Relaxed structures: Cs2Rb2HgSb2

Biaxial strain was applied to Cs2Rb2HgSb2 in the (0001) plane. Positive strain is tensile. Indices refer to the conventional cell of the ordered crystal (R-3m). The atoms and the rest of the lattice relaxed, so that the only stress is the imposed one.

Cs2Rb2HgSb2 (R-3m), relaxed in HSE06 (VASP):
{"group": "R-3m", "cell": {"a": 6.403, "c": 31.684}, "sites": [["Cs", "6c", 0, 0, 0.2066], ["Hg", "3a", 0, 0, 0], ["Rb", "6c", 0, 0, 0.383], ["Sb", "6c", 0, 0, 0.0843]]}

Cs2Rb2HgSb2 (R-3m), -2% biaxial strain in the (0001) plane, relaxed in HSE06 (VASP):
{"group": "R-3m", "cell": {"a": 6.275, "c": 31.966}, "sites": [["Cs", "6c", 0, 0, 0.2057], ["Hg", "3a", 0, 0, 0], ["Rb", "6c", 0, 0, 0.3812], ["Sb", "6c", 0, 0, 0.0836]]}

Cs2Rb2HgSb2 (R-3m), -2% biaxial strain in the (0001) plane, relaxed in PBEsol (VASP):
{"group": "R-3m", "cell": {"a": 6.142, "c": 31.557}, "sites": [["Cs", "6c", 0, 0, 0.2049], ["Hg", "3a", 0, 0, 0], ["Rb", "6c", 0, 0, 0.3792], ["Sb", "6c", 0, 0, 0.0843]]}

Cs2Rb2HgSb2 (R-3m), -2% biaxial strain in the (0001) plane, relaxed in r2SCAN (VASP):
{"group": "R-3m", "cell": {"a": 6.226, "c": 32.104}, "sites": [["Cs", "6c", 0, 0, 0.2047], ["Hg", "3a", 0, 0, 0], ["Rb", "6c", 0, 0, 0.3777], ["Sb", "6c", 0, 0, 0.0831]]}

Cs2Rb2HgSb2 (R-3m), -1% biaxial strain in the (0001) plane, relaxed in HSE06 (VASP):
{"group": "R-3m", "cell": {"a": 6.339, "c": 31.826}, "sites": [["Cs", "6c", 0, 0, 0.2061], ["Hg", "3a", 0, 0, 0], ["Rb", "6c", 0, 0, 0.3821], ["Sb", "6c", 0, 0, 0.0839]]}

Cs2Rb2HgSb2 (R-3m), -1% biaxial strain in the (0001) plane, relaxed in PBEsol (VASP):
{"group": "R-3m", "cell": {"a": 6.205, "c": 31.412}, "sites": [["Cs", "6c", 0, 0, 0.2055], ["Hg", "3a", 0, 0, 0], ["Rb", "6c", 0, 0, 0.38], ["Sb", "6c", 0, 0, 0.0846]]}

Cs2Rb2HgSb2 (R-3m), -1% biaxial strain in the (0001) plane, relaxed in r2SCAN (VASP):
{"group": "R-3m", "cell": {"a": 6.289, "c": 31.958}, "sites": [["Cs", "6c", 0, 0, 0.2052], ["Hg", "3a", 0, 0, 0], ["Rb", "6c", 0, 0, 0.3785], ["Sb", "6c", 0, 0, 0.0835]]}

Cs2Rb2HgSb2 (R-3m), +1% biaxial strain in the (0001) plane, relaxed in HSE06 (VASP):
{"group": "R-3m", "cell": {"a": 6.467, "c": 31.543}, "sites": [["Cs", "6c", 0, 0, 0.2071], ["Hg", "3a", 0, 0, 0], ["Rb", "6c", 0, 0, 0.3839], ["Sb", "6c", 0, 0, 0.0847]]}

Cs2Rb2HgSb2 (R-3m), +1% biaxial strain in the (0001) plane, relaxed in PBEsol (VASP):
{"group": "R-3m", "cell": {"a": 6.33, "c": 31.128}, "sites": [["Cs", "6c", 0, 0, 0.2066], ["Hg", "3a", 0, 0, 0], ["Rb", "6c", 0, 0, 0.3817], ["Sb", "6c", 0, 0, 0.0854]]}

Cs2Rb2HgSb2 (R-3m), +1% biaxial strain in the (0001) plane, relaxed in r2SCAN (VASP):
{"group": "R-3m", "cell": {"a": 6.416, "c": 31.675}, "sites": [["Cs", "6c", 0, 0, 0.2062], ["Hg", "3a", 0, 0, 0], ["Rb", "6c", 0, 0, 0.3802], ["Sb", "6c", 0, 0, 0.0842]]}

Cs2Rb2HgSb2 (R-3m), +2% biaxial strain in the (0001) plane, relaxed in HSE06 (VASP):
{"group": "R-3m", "cell": {"a": 6.531, "c": 31.418}, "sites": [["Cs", "6c", 0, 0, 0.2075], ["Hg", "3a", 0, 0, 0], ["Rb", "6c", 0, 0, 0.3848], ["Sb", "6c", 0, 0, 0.085]]}

Cs2Rb2HgSb2 (R-3m), +2% biaxial strain in the (0001) plane, relaxed in PBEsol (VASP):
{"group": "R-3m", "cell": {"a": 6.393, "c": 30.993}, "sites": [["Cs", "6c", 0, 0, 0.2071], ["Hg", "3a", 0, 0, 0], ["Rb", "6c", 0, 0, 0.3826], ["Sb", "6c", 0, 0, 0.0857]]}

Cs2Rb2HgSb2 (R-3m), +2% biaxial strain in the (0001) plane, relaxed in r2SCAN (VASP):
{"group": "R-3m", "cell": {"a": 6.48, "c": 31.538}, "sites": [["Cs", "6c", 0, 0, 0.2068], ["Hg", "3a", 0, 0, 0], ["Rb", "6c", 0, 0, 0.3811], ["Sb", "6c", 0, 0, 0.0846]]}

Cs2Rb2HgSb2 (R-3m), +2% biaxial strain in the (0001) plane, other dimensions held, relaxed in HSE06 (VASP):
{"group": "R-3m", "cell": {"a": 6.531, "c": 31.689}, "sites": [["Cs", "6c", 0, 0, 0.2073], ["Hg", "3a", 0, 0, 0], ["Rb", "6c", 0, 0, 0.3846], ["Sb", "6c", 0, 0, 0.0845]]}

Cs2Rb2HgSb2 (R-3m), +2% biaxial strain in the (0001) plane, other dimensions held, relaxed in PBEsol (VASP):
{"group": "R-3m", "cell": {"a": 6.393, "c": 31.268}, "sites": [["Cs", "6c", 0, 0, 0.2069], ["Hg", "3a", 0, 0, 0], ["Rb", "6c", 0, 0, 0.3823], ["Sb", "6c", 0, 0, 0.0852]]}

Cs2Rb2HgSb2 (R-3m), +2% biaxial strain in the (0001) plane, other dimensions held, relaxed in r2SCAN (VASP):
{"group": "R-3m", "cell": {"a": 6.48, "c": 31.815}, "sites": [["Cs", "6c", 0, 0, 0.2066], ["Hg", "3a", 0, 0, 0], ["Rb", "6c", 0, 0, 0.3807], ["Sb", "6c", 0, 0, 0.084]]}
